Computed properties of CaAgGa3 (I4mm)

CaAgGa3 was modelled from BaAgGa3 (I4mm) by replacing Ba by Ca.

Method
Structure relaxed by PBEsol in the program VASP. Relaxed separately: the machine-learned potential PET-OMat-S and SCAN+rVV10 (VASP).

Computing times, on virtual CPUs of a shared Intel Xeon server
Method | k-points | One run
PBEsol (VASP) | 9×9×9 | 51 s on 2 CPUs
r2SCAN (VASP) | 9×9×9 | 2 min on 2 CPUs
SCAN+rVV10 (VASP) | 9×9×9 | 2.1 min on 4 CPUs
PET-OMat-S | n/a | under 1 s on 1 CPU
One run is the wall time to compute the 5-atom cell from scratch, at fixed geometry with those k-points, plus any analysis of its bands, orbitals and charges, which differs between methods.

SCAN+rVV10 is the meta-GGA SCAN with nonlocal correlation for dispersion forces. The density of states is a broadened average over interpolated bands, and can be 20% or more from the value at the Fermi level itself.

Structure
data_CaAgGa3
_symmetry_space_group_name_H-M 'I4mm'
_symmetry_Int_Tables_number 107
_cell_length_a 4.152
_cell_length_b 4.152
_cell_length_c 11.404
_cell_angle_alpha 90
_cell_angle_beta 90
_cell_angle_gamma 90
loop_
_atom_site_label
_atom_site_fract_x
_atom_site_fract_y
_atom_site_fract_z
Ga1 0 0 0.3931
Ga2 0 0.5 0.2546
Ag1 0 0 0.6135
Ca1 0 0 0

Properties
Property | Method and value
Formation energy (eV/atom) | PBEsol gives −0.380, PET-OMat-S gives −0.339, SCAN+rVV10 gives −0.427
Volume per atom (Å³) | PBEsol gives 19.66, PET-OMat-S gives 20.74, SCAN+rVV10 gives 19.55
Bulk modulus (GPa) | PET-OMat-S gives 53
Density of states at E_F (states/eV per atom) | PBEsol gives 0.35, SCAN+rVV10 gives 0.33

It has no band gap in PBEsol.

Stability
At 0 K, PET-OMat-S finds no imaginary vibration in a supercell of 40 atoms.